Computed properties of Hg2As3I (C2/c)

The starting structure is that of Cd2As3I (Cc), with Cd replaced by Hg.

PBE: plane-wave DFT (VASP), gave the structure
HSE06: hybrid DFT (VASP), at the PBE geometry
PET-OMat-S: machine-learned potential, relaxed for itself
MS2: meta-GGA DFT (VASP), at the PBE geometry

Computing times, on virtual CPUs of a shared server
Method | k-points | One run
PBE (VASP) | 4×4×3 | 4.2 min on 1 CPU
MS2 (VASP) | 4×4×3 | 5.1 min on 2 CPUs
HSE06 (VASP) | 2×2×2 | 3.1 min on 6 CPUs
PET-OMat-S | n/a | under 1 s on 1 CPU
One run is the wall time to compute the 12-atom cell from scratch, at fixed geometry with those k-points, plus any analysis of its bands, orbitals and charges, which differs between methods.

Spin-orbit coupling is left out of the properties listed below, though the crystal holds Hg and I. The formation energy's elemental references include the I2 molecule. In PBE, the conduction edge lies off the points of symmetry and was only roughly located, which at times puts the electron mass 10% or more off.

{"space_group": "C2/c (No. 15)", "abc_angstrom": [8.519, 9.66, 8.383], "angles": [90, 97.24, 90], "sites": [["As", "8f", 0.3764, 0.0603, 0.0202], ["As", "4e", 0, 0.7044, 0.25], ["I", "4e", 0, 0.1326, 0.25], ["Hg", "8f", 0.2734, 0.3675, 0.3387]]}

Hg has 2 As at 2.62 to 2.67 and 2 I at 3.27 to 3.35 Å.

Property | Method and value
Band gap (eV) | PBE gives 0.63, HSE06 gives 1.26, MS2 gives 0.80
Formation energy (eV/atom) | PBE gives −0.108, PET-OMat-S gives −0.088
Volume per atom (Å³) | PBE gives 28.51, PET-OMat-S gives 28.66
Bulk modulus (GPa) | PBE gives 33, PET-OMat-S gives 30
Harmonic-mean electron mass (m_e) | PBE gives 0.138, MS2 gives 0.150
Shear modulus (GPa) | PBE gives 15, PET-OMat-S gives 12

In PBE the gap is indirect; the valence edge is mainly As p and I p; the conduction edge is mainly As p, As s and Hg s.

At 0 K, PBE finds no imaginary vibration at the zone centre.